Relaxed structures: NbPt3

In NbPt3, one Pt atom in 24 (site 3 of 4) was replaced by Al, Mn or Sn. All runs used one cell of 32 atoms, in which the atoms and the lattice relaxed.

NbPt3 (P21/m), relaxed in PBEsol:
{"group": "P2_1/m", "cell": {"a": 4.871, "b": 5.539, "c": 9.283, "beta": 100.68}, "sites": [["Nb", "2e", 0.1201, 0.75, 0.3775], ["Nb", "2e", 0.2877, 0.75, 0.8726], ["Pt", "2e", 0.11, 0.25, 0.3758], ["Pt", "2e", 0.2925, 0.25, 0.872], ["Pt", "4f", 0.208, 0.5015, 0.1229], ["Pt", "4f", 0.3807, 0.0009, 0.626]]}

Al substituting for Pt (site 3 of 4) in NbPt3 (P21/m), 1 in 24, relaxed in PBEsol:
32
Lattice="-4.8886 5.5095 0.0227 -4.8785 -5.5006 0.0148 3.1254 0.0036 9.1466" pbc="T T T"
Pt -4.087 -2.807 1.132
Pt -4.092 0.013 1.138
Pt -6.611 1.284 1.129
Pt -4.092 2.788 1.139
Nb -6.439 -1.456 1.201
Nb -1.716 -1.461 1.163
Al -8.979 0.001 1.157
Pt -1.609 1.298 1.22
Pt -2.537 -2.771 3.422
Pt -0.144 -1.325 3.368
Pt -7.458 -0.012 3.389
Pt -2.547 0.003 3.448
Pt -2.544 2.749 3.424
Pt -5.023 -1.36 3.474
Nb -4.992 1.396 3.455
Nb -0.118 1.415 3.56
Nb -6.551 -1.356 5.742
Nb -1.671 -1.367 5.699
Pt -4.122 0.018 5.75
Pt 0.779 0.015 5.735
Pt -6.525 1.382 5.721
Pt -4.131 2.782 5.733
Pt -4.11 -2.722 5.781
Pt -1.63 1.402 5.759
Nb -4.972 1.454 7.916
Pt -0.079 -1.337 7.987
Pt -2.52 0.002 8.024
Nb -0.11 1.411 8.007
Pt -2.539 -2.741 8.05
Pt -4.945 -1.294 8.083
Pt 2.388 0.01 8.085
Pt -2.54 2.784 8.054

Al substituting for Pt (site 3 of 4) in NbPt3 (P21/m), 1 in 24, relaxed in r2SCAN:
32
Lattice="-4.9159 5.5347 0.0243 -4.9049 -5.5252 0.0172 3.1391 0.0027 9.2108" pbc="T T T"
Pt -4.109 -2.826 1.139
Pt -4.114 0.011 1.147
Pt -6.662 1.271 1.125
Pt -4.113 2.801 1.147
Nb -6.469 -1.472 1.217
Nb -1.729 -1.478 1.172
Al -9.029 0.002 1.164
Pt -1.609 1.289 1.239
Pt -2.551 -2.781 3.445
Pt -0.154 -1.323 3.372
Pt -7.508 -0.01 3.411
Pt -2.563 2.762 3.448
Pt -5.061 -1.365 3.5
Pt -2.569 0.005 3.48
Nb -5.024 1.406 3.483
Nb -0.123 1.427 3.597
Nb -1.681 -1.372 5.734
Pt -4.133 -2.732 5.83
Nb -6.587 -1.361 5.785
Pt -4.15 0.02 5.795
Pt 0.783 0.016 5.776
Pt -6.559 1.389 5.764
Pt -1.634 1.413 5.807
Pt -4.158 2.798 5.773
Pt -0.078 -1.342 8.045
Nb -5.002 1.465 7.965
Pt -2.557 -2.755 8.114
Pt -2.527 0.001 8.076
Pt 2.403 0.01 8.149
Nb -0.114 1.42 8.065
Pt -2.557 2.798 8.115
Pt -4.968 -1.29 8.158

Mn substituting for Pt (site 3 of 4) in NbPt3 (P21/m), 1 in 24, spin-polarized, relaxed in PBEsol:
32
Lattice="-4.8748 5.5233 0.0123 -4.8681 -5.5175 0.0068 3.1348 0.0026 9.1219" pbc="T T T"
Pt -4.074 -2.809 1.12
Mn -8.957 -0.001 1.146
Pt -4.074 0.016 1.128
Pt -6.578 1.319 1.143
Pt -4.078 2.788 1.128
Nb -6.451 -1.419 1.181
Nb -1.671 -1.422 1.16
Pt -1.598 1.325 1.196
Pt -2.511 -2.774 3.412
Pt -0.108 -1.346 3.373
Pt -7.408 -0.001 3.378
Pt -2.516 0.003 3.426
Nb -4.955 1.388 3.437
Pt -2.52 2.757 3.409
Pt -4.992 -1.369 3.451
Nb -0.092 1.398 3.502
Pt -4.096 -2.736 5.742
Nb -6.531 -1.367 5.706
Nb -1.662 -1.372 5.68
Pt -4.103 0.008 5.724
Pt 0.779 0.004 5.712
Pt -6.499 1.381 5.693
Pt -1.619 1.396 5.718
Pt -4.114 2.78 5.711
Nb -4.966 1.42 7.927
Pt -2.53 -2.749 8.012
Pt -0.079 -1.354 7.961
Pt -4.948 -1.313 8.037
Pt -2.516 -0.002 8.001
Pt 2.372 0.003 8.043
Nb -0.104 1.401 7.976
Pt -2.53 2.782 8.02

Mn substituting for Pt (site 3 of 4) in NbPt3 (P21/m), 1 in 24, spin-polarized, relaxed in r2SCAN:
32
Lattice="-4.9099 5.5487 0.0184 -4.9015 -5.5413 0.0106 3.1478 0.0039 9.1965" pbc="T T T"
Pt -4.1 -2.821 1.13
Pt -4.103 0.011 1.139
Pt -6.624 1.311 1.144
Pt -4.108 2.797 1.141
Nb -1.71 -1.452 1.171
Nb -6.472 -1.448 1.202
Mn -9.021 -0.001 1.163
Pt -1.62 1.321 1.217
Pt -2.538 -2.79 3.438
Pt -0.133 -1.344 3.392
Pt -7.471 -0.003 3.415
Pt -2.548 2.773 3.438
Pt -5.042 -1.373 3.485
Pt -2.545 0.004 3.462
Nb -5.001 1.4 3.472
Nb -0.113 1.416 3.565
Nb -1.679 -1.375 5.723
Pt -6.542 1.393 5.75
Pt -4.126 -2.747 5.799
Nb -6.579 -1.368 5.762
Pt -4.136 0.013 5.776
Pt 0.78 0.007 5.758
Pt -1.628 1.41 5.784
Pt -4.147 2.797 5.762
Pt -0.082 -1.354 8.026
Nb -4.997 1.445 7.97
Nb -0.11 1.417 8.046
Pt -2.552 -2.761 8.09
Pt -4.973 -1.31 8.113
Pt -2.534 0.001 8.07
Pt 2.385 0.009 8.108
Pt -2.551 2.804 8.097

Sn substituting for Pt (site 3 of 4) in NbPt3 (P21/m), 1 in 24, relaxed in PBEsol:
32
Lattice="-4.8979 5.5305 0.0131 -4.8931 -5.5264 0.0086 3.148 0.0024 9.1936" pbc="T T T"
Pt -4.092 -2.772 1.126
Pt -4.098 0.004 1.136
Pt -6.574 1.335 1.147
Pt -4.097 2.746 1.132
Nb -6.431 -1.471 1.199
Nb -1.742 -1.474 1.171
Sn -8.999 -0.006 1.153
Pt -1.653 1.345 1.2
Pt -2.55 -2.786 3.441
Pt -0.159 -1.368 3.431
Pt -7.43 -0.016 3.446
Pt -2.538 2.765 3.44
Pt -5.023 -1.377 3.483
Pt -2.54 0.002 3.453
Nb -4.989 1.393 3.475
Nb -0.126 1.434 3.603
Nb -1.674 -1.377 5.729
Pt -6.523 1.395 5.742
Pt -4.113 -2.743 5.801
Nb -6.559 -1.372 5.753
Pt -4.116 0.013 5.766
Pt 0.781 0.013 5.757
Pt -1.627 1.401 5.791
Pt -4.12 2.786 5.753
Nb -4.957 1.467 7.912
Pt -0.07 -1.349 8.015
Nb -0.102 1.405 8.033
Pt -2.528 -2.753 8.079
Pt -4.945 -1.341 8.062
Pt -2.526 0 8.069
Pt 2.37 0.011 8.067
Pt -2.538 2.794 8.083

Sn substituting for Pt (site 3 of 4) in NbPt3 (P21/m), 1 in 24, relaxed in r2SCAN:
32
Lattice="-4.9256 5.555 0.0137 -4.9201 -5.5502 0.0103 3.1635 0.0013 9.2607" pbc="T T T"
Pt -4.113 -2.789 1.131
Pt -4.12 0.002 1.144
Pt -6.621 1.328 1.147
Pt -4.119 2.758 1.139
Nb -6.459 -1.488 1.213
Nb -1.757 -1.491 1.182
Sn -9.051 -0.006 1.16
Pt -1.656 1.341 1.215
Pt -0.171 -1.371 3.439
Pt -2.568 -2.797 3.466
Pt -5.061 -1.383 3.507
Pt -7.479 -0.015 3.47
Pt -2.561 0.004 3.483
Nb -5.022 1.402 3.504
Pt -2.555 2.778 3.464
Nb -0.134 1.445 3.646
Nb -6.595 -1.377 5.794
Nb -1.683 -1.382 5.764
Pt -4.142 0.014 5.81
Pt 0.785 0.014 5.8
Pt -6.555 1.401 5.785
Pt -1.629 1.412 5.843
Pt -4.145 2.801 5.794
Pt -4.134 -2.753 5.851
Nb -4.984 1.478 7.96
Pt -2.542 -2.766 8.142
Pt -0.068 -1.353 8.074
Pt -4.968 -1.34 8.133
Pt -2.536 -0.001 8.126
Pt 2.386 0.011 8.13
Nb -0.105 1.413 8.092
Pt -2.554 2.807 8.146
